Orthorhombic CsVO3 from first principles

The starting structure is Materials Project mp-504651.

Method
VASP relaxed the atoms and the lattice in PBE+U, with PBE PAW potentials (O, V_pv, Cs_sv), a 520 eV cutoff, Gaussian smearing of 0.05 eV, U = 3.25 eV on V d and 4×2×4 k-points along the computed cell's own vectors. r2SCAN was run once at that geometry, with no U, from the same starting spins. The spins are collinear and spin–orbit coupling is left out, so no moment has an orbital part. An atom's moment is the part within a sphere round it, so the atoms' moments needn't add up to the cell's.

Computing times, on virtual CPUs of a shared Intel Xeon server
Method | k-points | Work | Runs | Total CPU time
PBE+U (VASP) | 4×2×4 | 1 cell of 20 atoms, relaxed | 5 | 3.2 h
r2SCAN (VASP) | 4×2×4 | 1 cell of 20 atoms, fixed geometry | 1 | 82 min
A total includes any relaxation, mostly from another method's geometry, and further runs for band edges, spin states, other properties or references, whose cells and meshes can differ.

The PBE+U formation energy is against the pure elements, each relaxed by the same method but with no U on V. It includes the fitted corrections of Wang et al. (2021) that the Materials Project uses: −0.687 eV for each O and −1.700 eV for each V. In a test on known compounds, such values lay typically 0.05 eV per atom from measured enthalpies, and over 0.18 in one case of ten. It doesn't show whether the crystal is stable against other compounds.

Structure
The crystal is orthorhombic, Pbcm (No. 57), with a = 5.676 Å, b = 12.544 Å, c = 5.879 Å. These and the sites are of the conventional cell, and the computed one has 20 atoms.

Element | Site | Position | Spin moment in PBE+U (μB) | Spin moment in r2SCAN (μB)
O | 4d | 0.1651, 0.8507, 1/4 | 0.00 | 0.00
O | 4d | 0.3969, 0.4437, 1/4 | 0.00 | 0.00
O | 4c | 0.4551, 1/4, 0 | 0.00 | 0.00
V | 4d | 0.5433, 0.3283, 1/4 | 0.00 | 0.00
Cs | 4d | 0.0880, 0.0991, 1/4 | 0.00 | 0.00

Results
Property | Method and value
Net spin moment of the 20-atom cell | PBE+U gives 0.00 μB, r2SCAN gives 0.00 μB
Formation energy | PBE+U gives −2.429 eV/atom
Volume | PBE+U gives 20.93 Å³ per atom

In PBE+U the state given has no atom with a moment of 0.1 μB or more, and a gap at the computed k-points. Its spins started with sizes of 3 μB on V. The crystal was first relaxed from a start with parallel spins, and two other patterns of signs were then tried at that geometry. Both ended with much the same moments as the first. An order that wasn't tried may lie lower. The relaxation kept the symmetry of the atoms and their starting spins. Any distortions of under 0.02 Å were then averaged out.

Experiment
The measured lattice constant a is 5.393 Å (Hawthorne and Calvo, 1977), while PBE+U gives 5.676 Å. The measured lattice constant b is 12.249 Å (Hawthorne and Calvo, 1977), while PBE+U gives 12.544 Å. The measured lattice constant c is 5.786 Å (Hawthorne and Calvo, 1977), while PBE+U gives 5.879 Å.